Relaxed structures: Cs2NaInBr6

One point defect at a time was put into Cs2NaInBr6: Br vacancy; Cs interstitial; O interstitial. The perfect cell has 30 atoms. Its lattice was held, and the atoms relaxed.

Cs2NaInBr6 (Fm-3m), relaxed in r2SCAN (VASP):
{"group": "Fm-3m", "cell": {"a": 11.169}, "sites": [["Br", "24e", 0, 0, 0.2594], ["Cs", "8c", 0.25, 0.25, 0.25], ["In", "4b", 0, 0, 0.5], ["Na", "4a", 0, 0, 0]]}

A neutral Br vacancy in Cs2NaInBr6 (Fm-3m), 30-atom cell, relaxed in r2SCAN (VASP):
29
Lattice="0 -5.5844 -5.5844 0 -5.5844 5.5844 -16.7532 0 5.5844" pbc="T T T"
Br -5.571 -5.584 -2.892
Br -5.571 -8.476 0
In -11.1 -5.584 0
Br -8.404 -5.584 0
Na -5.543 -5.584 0
Br -2.578 -5.584 0
Br -5.571 -2.693 0
Cs -13.884 -8.377 2.792
Cs -8.474 -8.377 2.792
Cs -2.802 -8.377 2.792
Br -11.341 -5.584 2.769
Cs -13.884 -2.792 2.792
Cs -8.474 -2.792 2.792
Cs -2.802 -2.792 2.792
Br -16.644 -5.584 2.856
Br -5.571 -5.584 2.892
Br -11.341 -8.4 5.584
Br -16.644 -8.313 5.584
In -16.667 -5.584 5.584
Br -14.051 -5.584 5.584
Na -11.124 -5.584 5.584
Br -8.269 -5.584 5.584
In -5.603 -5.584 5.584
Br -2.911 -5.584 5.584
Na -0.153 -5.584 5.584
Br -16.644 -2.856 5.584
Br -11.341 -2.769 5.584
Br -16.644 -5.584 8.313
Br -11.341 -5.584 8.4

A neutral Br vacancy in Cs2NaInBr6 (Fm-3m), 30-atom cell, relaxed in PBEsol (VASP):
29
Lattice="0 -5.5414 -5.5414 0 -5.5414 5.5414 -16.6242 0 5.5414" pbc="T T T"
Br -5.555 -5.541 -2.857
Br -5.555 -8.399 0
In -10.92 -5.541 0
Br -8.283 -5.541 0
Na -5.414 -5.541 0
Br -2.571 -5.541 0
Br -5.555 -2.684 0
Br -11.351 -5.541 2.687
Cs -13.866 -8.312 2.771
Cs -8.288 -8.312 2.771
Cs -2.751 -8.312 2.771
Br -16.502 -5.541 2.818
Cs -13.866 -2.771 2.771
Cs -8.288 -2.771 2.771
Cs -2.751 -2.771 2.771
Br -5.555 -5.541 2.857
Br -11.351 -8.396 5.541
Br -16.502 -8.265 5.541
In -16.521 -5.541 5.541
Br -13.892 -5.541 5.541
Na -11.042 -5.541 5.541
Br -8.242 -5.541 5.541
In -5.552 -5.541 5.541
Br -2.875 -5.541 5.541
Na -0.102 -5.541 5.541
Br -16.502 -2.818 5.541
Br -11.351 -2.687 5.541
Br -16.502 -5.541 8.265
Br -11.351 -5.541 8.396

A neutral Cs interstitial in Cs2NaInBr6 (Fm-3m), 30-atom cell, relaxed in r2SCAN (VASP):
31
Lattice="0 -5.5844 -5.5844 0 -5.5844 5.5844 -16.7532 0 5.5844" pbc="T T T"
Br -5.731 -5.1 -2.885
Br -0.07 -5.564 -2.693
Br -8.326 -5.663 -0.161
Br -5.212 -8.104 -0.075
Na -5.501 -5.19 -0.056
Br -0.107 -8.27 0.019
In -11.31 -5.99 0.038
In -0.029 -5.569 -0.004
Br -2.684 -5.417 -0.022
Br -5.488 -2.329 0.107
Br -14.021 -5.85 0.32
Cs -7.156 -7.336 2.663
Br -0.017 -5.587 2.705
Cs -8.551 -2.802 2.672
Cs -9.725 -9.465 2.774
Br -10.801 -6.084 2.769
Cs -14.221 -3.088 2.802
Cs -2.543 -2.545 2.797
Cs -14.106 -8.56 2.86
Cs -2.618 -8.233 2.865
Br -5.008 -4.976 2.914
Br -8.093 -5.223 5.397
Br -11.338 -3.179 5.419
Na -11.305 -5.98 5.504
Br -14.153 -5.7 5.506
In -5.405 -5.188 5.633
Br -16.727 -2.879 5.622
Br -11.371 -8.752 5.722
Br -2.782 -5.425 5.85
Br -11.772 -6.29 8.348
Na -16.748 -5.569 11.145

A neutral Cs interstitial in Cs2NaInBr6 (Fm-3m), 30-atom cell, relaxed in PBEsol (VASP):
31
Lattice="0 -5.5414 -5.5414 0 -5.5414 5.5414 -16.6242 0 5.5414" pbc="T T T"
Br -5.923 -4.975 -2.838
Br -5.283 -7.977 -0.154
Br -8.426 -5.812 -0.229
Br -2.654 -5.401 -0.119
Na -5.479 -5.127 -0.06
In -11.213 -5.968 0.031
In -0.005 -5.541 -0.013
Br -0.075 -8.23 0.07
Br -5.475 -2.318 0.156
Br -13.867 -5.769 0.301
Cs -8.345 -2.757 2.647
Cs -9.569 -9.393 2.689
Cs -7.072 -7.197 2.668
Br -10.73 -6.054 2.698
Br -0.065 -5.497 2.69
Cs -14.043 -8.466 2.826
Cs -2.601 -8.138 2.843
Br -16.558 -5.593 2.85
Cs -14.122 -3.035 2.788
Cs -2.476 -2.51 2.801
Br -4.855 -4.953 2.86
Br -8.162 -5.214 5.287
Na -11.138 -5.951 5.46
Na -0.018 -5.539 5.504
Br -11.376 -3.127 5.454
Br -16.571 -2.851 5.538
Br -13.984 -5.675 5.563
In -5.403 -5.118 5.598
Br -11.207 -8.757 5.65
Br -2.776 -5.319 5.985
Br -11.578 -6.293 8.348

A neutral O interstitial in Cs2NaInBr6 (Fm-3m), 30-atom cell, relaxed in r2SCAN (VASP):
31
Lattice="0 -5.5844 -5.5844 0 -5.5844 5.5844 -16.7532 0 5.5844" pbc="T T T"
Br -5.368 -5.499 -2.786
Br -0.077 -5.528 -2.592
Br -5.562 -8.392 -0.017
Br -8.486 -5.436 0.032
Br -5.511 -2.643 0.031
Br -13.844 -5.656 0.108
In -11.157 -5.557 0.062
Na -16.721 -5.537 0.104
Na -5.599 -5.511 0.102
In -0.057 -5.535 0.098
Br -0.065 -2.847 0.11
Br -2.703 -5.576 0.162
Cs -8.221 -8.59 2.522
Cs -8.231 -2.434 2.613
Br -11.138 -5.896 2.756
Cs -14.042 -8.352 2.905
Cs -2.797 -8.306 2.874
Cs -14.048 -2.757 2.893
Cs -2.804 -2.748 2.867
Br -5.588 -5.534 2.985
Br -8.721 -5.641 4.759
Br -11.062 -2.631 5.328
Br -14.132 -5.487 5.619
Br -2.839 -5.49 5.596
Br -16.729 -8.227 5.67
Na -11.378 -5.544 5.694
In -5.494 -5.52 5.671
Br -11.297 -8.484 5.944
O -7.554 -5.534 6.173
Br -16.713 -5.552 8.37
Br -11.183 -5.277 8.532

A neutral O interstitial in Cs2NaInBr6 (Fm-3m), 30-atom cell, relaxed in PBEsol (VASP):
31
Lattice="0 -5.5414 -5.5414 0 -5.5414 5.5414 -16.6242 0 5.5414" pbc="T T T"
Br -5.273 -5.593 -2.804
Br -0.221 -5.428 -2.571
Br -5.618 -2.594 -0.231
Br -0.079 -8.158 0.046
Br -8.41 -5.441 -0.04
Na -16.602 -5.481 0.102
In -11.061 -5.537 0.105
Na -5.55 -5.451 0.065
In -0.058 -5.481 0.099
Br -5.325 -8.3 0.166
Br -13.732 -5.613 0.279
Br -2.682 -5.416 0.302
Cs -8.114 -8.557 2.465
Cs -8.105 -2.409 2.555
Br -10.934 -6.08 2.766
Cs -13.996 -8.275 2.903
Cs -2.785 -8.251 2.856
Br -5.608 -5.205 2.927
Cs -13.984 -2.747 2.903
Cs -2.761 -2.728 2.878
Br -8.689 -5.631 4.659
Br -10.99 -2.616 5.15
Br -2.828 -5.593 5.447
Br -14.028 -5.536 5.414
In -5.474 -5.458 5.583
Na -11.285 -5.518 5.73
Br -16.593 -2.816 5.707
Br -11.172 -8.456 6.139
O -7.524 -5.414 6.085
Br -16.45 -5.553 8.306
Br -11.196 -5.064 8.535
